Magnetic moments of La2Fe2Cd (Pbam)

The starting structure is that of La2Ni2In (Pbam), with Ni replaced by Fe, and In replaced by Cd.

VASP relaxed the atoms and the lattice in PBE, with PBE PAW potentials (Fe_pv, Cd, La), a 520 eV cutoff, Gaussian smearing of 0.1 eV and 4×2×7 k-points along the computed cell's own vectors. The spins are collinear and spin–orbit coupling is left out, so no moment has an orbital part. An atom's moment is the part within a sphere round it, so the atoms' moments needn't add up to the cell's. In a test, such moments on V to Ni lay typically 0.2 to 0.4 μB from measured ordered moments. In a test, a search of spin orders like the one below ended with antiparallel spins for three in four known antiferromagnets, and with parallel ones for seven in eight ferromagnets.

Computing times, on virtual CPUs of a shared Intel Xeon server
Method | k-points | Work | Runs | Total CPU time
PBE (VASP) | 4×2×7 | 1 cell of 20 atoms, relaxed | 5 | 38 h
A total includes any relaxation, mostly from another method's geometry, and further runs for band edges, spin states, other properties or references, whose cells and meshes can differ.

The PBE formation energy is against the pure elements, each relaxed by the same method, and has no fitted corrections. In a test on known compounds, such values lay typically 0.05 eV per atom from measured enthalpies, and over 0.18 in one case of ten. It doesn't show whether the crystal is stable against other compounds.

Net spin moment of the 20-atom cell: PBE gives 12.72 μB
Formation energy: PBE gives −0.004 eV/atom
Volume: PBE gives 23.68 Å³ per atom

In PBE the state given has parallel spins, and no gap or one of under 0.1 eV. Its spins started with sizes of 3 μB on Fe. The crystal was first relaxed from a start with parallel spins, and two other patterns of signs were then tried at that geometry. The first state is the one given. The nearest other had antiparallel spins that cancel, and lay 2 meV per atom of Fe above it. So small a difference leaves the true order open. The relaxation kept the symmetry of the atoms and their starting spins. Any distortions of under 0.02 Å were then averaged out.

The crystal is orthorhombic, Pbam (No. 55), with a = 7.455 Å, b = 15.313 Å, c = 4.148 Å. These and the sites are of the conventional cell, and the computed one has 20 atoms.

Element | Site | Position | Spin moment in PBE (μB)
Fe | 4h | 0.0414, 0.4252, 1/2 | 1.95
Fe | 4h | 0.3197, 0.1762, 1/2 | 2.02
Cd | 4h | 0.4270, 0.3695, 1/2 | −0.02
La | 4g | 0.1109, 0.2833, 0 | −0.16
La | 4g | 0.2515, 0.0353, 0 | −0.21